Relaxed structures: Ba2LaPd4Sn3

One point defect at a time was put into Ba2LaPd4Sn3: Pd vacancy (site 2 of 3); Pd vacancy (site 3 of 3); Sn interstitial. The perfect cell has 30 atoms. Its lattice was held, and the atoms relaxed.

Ba2LaPd4Sn3 (P-4m2), relaxed in r2SCAN:
{"group": "P-4m2", "cell": {"a": 4.806, "c": 11.185}, "sites": [["Ba", "2g", 0, 0.5, 0.729], ["La", "1a", 0, 0, 0], ["Pd", "1c", 0.5, 0.5, 0.5], ["Pd", "1d", 0, 0, 0.5], ["Pd", "2g", 0, 0.5, 0.1451], ["Sn", "1b", 0.5, 0.5, 0], ["Sn", "2g", 0, 0.5, 0.3878]]}

Ba2LaPd4Sn3 (P-4m2), relaxed in PBEsol:
{"group": "P-4m2", "cell": {"a": 4.752, "c": 11.041}, "sites": [["Ba", "2g", 0, 0.5, 0.7302], ["La", "1a", 0, 0, 0], ["Pd", "1c", 0.5, 0.5, 0.5], ["Pd", "1d", 0, 0, 0.5], ["Pd", "2g", 0, 0.5, 0.1436], ["Sn", "1b", 0.5, 0.5, 0], ["Sn", "2g", 0, 0.5, 0.3862]]}

A neutral Pd vacancy (site 2 of 3) in Ba2LaPd4Sn3 (P-4m2), 30-atom cell, relaxed in r2SCAN:
{"group": "C222", "cell": {"a": 6.796, "b": 20.389, "c": 11.185}, "sites": [["Ba", "4k", 0.25, 0.25, 0.7325], ["Ba", "8l", 0.2479, 0.0809, 0.2754], ["La", "2a", 0, 0, 0], ["La", "4g", 0, 0.3347, 0], ["Pd", "2c", 0, 0.5, 0.5], ["Pd", "4h", 0, 0.1699, 0.5], ["Pd", "4h", 0, 0.3281, 0.5], ["Pd", "4k", 0.25, 0.25, 0.1401], ["Pd", "8l", 0.2496, 0.0828, 0.8497], ["Sn", "2b", 0, 0.5, 0], ["Sn", "4g", 0, 0.1659, 0], ["Sn", "4k", 0.25, 0.25, 0.3814], ["Sn", "8l", 0.2495, 0.4147, 0.6054]]}

A neutral Pd vacancy (site 2 of 3) in Ba2LaPd4Sn3 (P-4m2), 30-atom cell, relaxed in PBEsol:
{"group": "C222", "cell": {"a": 6.72, "b": 20.16, "c": 11.041}, "sites": [["Ba", "4k", 0.25, 0.25, 0.7328], ["Ba", "8l", 0.2478, 0.4186, 0.2729], ["La", "2a", 0, 0, 0], ["La", "4g", 0, 0.3346, 0], ["Pd", "2c", 0, 0.5, 0.5], ["Pd", "4h", 0, 0.1707, 0.5], ["Pd", "4h", 0, 0.3299, 0.5], ["Pd", "4k", 0.25, 0.25, 0.1391], ["Pd", "8l", 0.2487, 0.0825, 0.8506], ["Sn", "2b", 0, 0.5, 0], ["Sn", "4g", 0, 0.1658, 0], ["Sn", "4k", 0.25, 0.25, 0.3804], ["Sn", "8l", 0.2437, 0.0837, 0.6051]]}

A neutral Pd vacancy (site 3 of 3) in Ba2LaPd4Sn3 (P-4m2), 30-atom cell, relaxed in r2SCAN:
29
Lattice="4.8057 4.8057 0 -9.6114 4.8057 0 0 0 11.1849" pbc="T T T"
Sn -2.468 2.373 0.081
Sn -7.143 7.239 0.081
Pd -7.214 4.783 1.618
Pd -2.397 4.828 1.618
Pd 2.403 4.806 1.629
Ba 0 2.403 3.017
Ba -4.771 7.207 3.023
Ba -0.035 7.21 3.023
Sn -7.208 4.824 4.341
Sn -2.403 4.787 4.341
Sn 2.403 4.806 4.334
Pd -2.423 2.393 5.596
Pd -4.806 4.806 5.608
Pd -0.004 4.84 5.597
Pd -7.188 7.219 5.596
Pd -2.403 7.209 5.598
Pd -4.802 9.577 5.597
Sn 0 2.403 6.776
Sn -4.81 2.417 6.882
Sn -4.801 7.195 6.882
Ba -7.211 4.801 8.136
Ba -2.401 4.81 8.136
Ba 2.403 4.806 8.133
Pd 0.003 7.146 9.581
Pd -4.809 7.271 9.581
La 0.023 0.105 11.137
La -0.023 4.7 11.137
La -4.806 4.806 11.128
Sn -2.403 7.209 11.166

A neutral Pd vacancy (site 3 of 3) in Ba2LaPd4Sn3 (P-4m2), 30-atom cell, relaxed in PBEsol:
29
Lattice="4.7517 4.7517 0 -9.5034 4.7517 0 0 0 11.0412" pbc="T T T"
La -4.752 4.752 0.023
Sn -2.461 2.344 0.076
Sn -7.042 7.16 0.076
Pd -7.161 4.735 1.56
Pd -2.342 4.768 1.56
Pd 2.376 4.752 1.585
Ba 0 2.376 2.952
Ba -0.025 7.061 2.985
Ba -4.727 7.194 2.985
Sn -2.376 4.713 4.26
Sn -7.127 4.791 4.26
Sn 2.376 4.752 4.321
Pd -4.752 4.752 5.512
Pd -2.376 7.128 5.5
Pd 0.022 0.162 5.592
Pd -2.209 2.372 5.579
Pd 2.209 2.38 5.579
Pd -0.022 4.59 5.592
Sn 0.075 7.06 6.703
Sn -4.827 7.195 6.703
Sn 0 2.376 7.124
Ba -7.034 4.66 8.02
Ba -2.47 4.843 8.02
Ba 2.376 4.752 8.074
Pd -0.006 7.092 9.416
Pd -4.745 7.163 9.416
La 0.019 0.142 10.838
La -0.019 4.61 10.838
Sn -2.376 7.128 11.011

A neutral Sn interstitial in Ba2LaPd4Sn3 (P-4m2), 30-atom cell, relaxed in r2SCAN:
31
Lattice="4.8057 4.8057 0 -9.6114 4.8057 0 0 0 11.1849" pbc="T T T"
Sn 2.403 2.403 0.945
Pd -2.403 4.806 1.453
Pd -7.216 4.617 1.723
Pd 2.411 4.994 1.723
Ba -4.806 2.403 2.956
Ba -0.162 2.34 3.112
Ba -4.643 7.272 3.112
Sn -2.403 4.806 4.115
Sn -7.125 4.797 4.402
Sn 2.32 4.815 4.402
Pd 2.403 2.403 5.527
Pd -2.355 2.527 5.517
Pd -4.673 4.826 5.522
Pd -0.133 4.785 5.522
Pd -2.451 7.084 5.517
Pd 0 0 5.597
Sn -4.806 2.403 6.672
Sn 0.124 2.46 6.789
Sn -4.93 7.151 6.789
Ba -7.205 4.316 7.964
Ba 2.4 5.295 7.964
Ba -2.403 4.806 8.127
Pd -0.262 2.43 9.439
Sn 2.403 2.403 9.376
Pd -4.544 7.181 9.439
Pd -4.806 2.403 9.473
La 0 0 11.123
La -4.896 4.841 11.124
La 0.09 4.771 11.124
Sn -2.438 2.44 11.156
Sn -2.368 7.172 11.156

A neutral Sn interstitial in Ba2LaPd4Sn3 (P-4m2), 30-atom cell, relaxed in PBEsol:
31
Lattice="4.7517 4.7517 0 -9.5034 4.7517 0 0 0 11.0412" pbc="T T T"
Sn 2.376 2.376 0.815
Pd -2.376 4.752 1.41
Pd -7.142 4.587 1.692
Pd 2.391 4.917 1.692
Ba -4.752 2.376 2.911
Ba -0.113 2.308 3.062
Ba -4.638 7.195 3.062
Sn -2.376 4.752 4.022
Sn -7.053 4.737 4.349
Sn 2.302 4.766 4.349
Pd -2.321 2.512 5.443
Pd -0.144 4.728 5.447
Pd -4.608 4.775 5.447
Pd -2.431 6.992 5.443
Pd 2.376 2.376 5.498
Pd 0 0 5.552
Sn -4.752 2.376 6.588
Sn 0.107 2.436 6.738
Sn -4.859 7.068 6.738
Ba -7.116 4.215 7.889
Ba 2.364 5.289 7.889
Ba -2.376 4.752 8.053
Sn 2.376 2.376 9.082
Pd -4.752 2.376 9.354
Pd -0.236 2.405 9.381
Pd -4.516 7.098 9.381
La 0 0 10.99
Sn -2.415 2.41 11.025
La 0.085 4.737 10.988
La -4.837 4.766 10.988
Sn -2.337 7.093 11.025
